Magnetic moments of Nd3Ni13B2 (P6/mmm)

The starting structure is Materials Project mp-3071.

VASP relaxed the atoms and the lattice in PBE, with PBE PAW potentials (B, Ni_pv, Nd_3), a 520 eV cutoff, Gaussian smearing of 0.1 eV and 6×6×3 k-points along the computed cell's own vectors. The spins are collinear and spin–orbit coupling is left out, so no moment has an orbital part. An atom's moment is the part within a sphere round it, so the atoms' moments needn't add up to the cell's.

Computing times, on virtual CPUs of a shared Intel Xeon server
Method | k-points | Work | Runs | Total CPU time
PBE (VASP) | 6×6×3 | 1 cell of 18 atoms, relaxed | 4 | 3.1 h
A total includes any relaxation, mostly from another method's geometry, and further runs for band edges, spin states, other properties or references, whose cells and meshes can differ.

The 4f electrons of Nd are frozen in the core, as in Nd³⁺, so no computed moment includes theirs. By Hund's rules the free ion has 3.27 μB, from spin and orbit together, and a crystal's field can lower that. The PBE formation energy is against the pure elements, each relaxed by the same method, and has no fitted corrections. In a test on known compounds, such values lay typically 0.05 eV per atom from measured enthalpies, and over 0.18 in one case of ten. It doesn't show whether the crystal is stable against other compounds.

The crystal is hexagonal, P6/mmm (No. 191), with a = 5.018 Å, c = 10.918 Å. These and the sites are of the conventional cell, and the computed one has 18 atoms.

Element | Site | Position | Spin moment in PBE, without the 4f electrons of Nd (μB)
B | 2c | 1/3, 2/3, 0 | 0.00
Ni | 6i | 0, 1/2, 0.1326 | 0.01
Ni | 3g | 0, 1/2, 1/2 | 0.28
Ni | 4h | 1/3, 2/3, 0.3189 | 0.15
Nd | 2e | 0, 0, 0.3281 | −0.02
Nd | 1a | 0, 0, 0 | −0.01

Net spin moment of the 18-atom cell, without the 4f electrons of Nd: PBE gives 1.25 μB
Formation energy: PBE gives −0.371 eV/atom
Volume: PBE gives 13.23 Å³ per atom

In PBE the state given has parallel spins, and no gap or one of under 0.1 eV. Its spins started with sizes of 1.5 μB on Ni. The crystal was first relaxed from a start with parallel spins, and two other patterns of signs were then tried at that geometry. Both ended with much the same moments as the first. An order that wasn't tried may lie lower. The relaxation kept the symmetry of the atoms and their starting spins. Any distortions of under 0.02 Å were then averaged out.

The measured lattice constant a is 5.005 Å (Crystallography Open Database entry 1510785, 1981), while PBE gives 5.018 Å. The measured lattice constant c is 10.904 Å (Crystallography Open Database entry 1510785, 1981), while PBE gives 10.918 Å.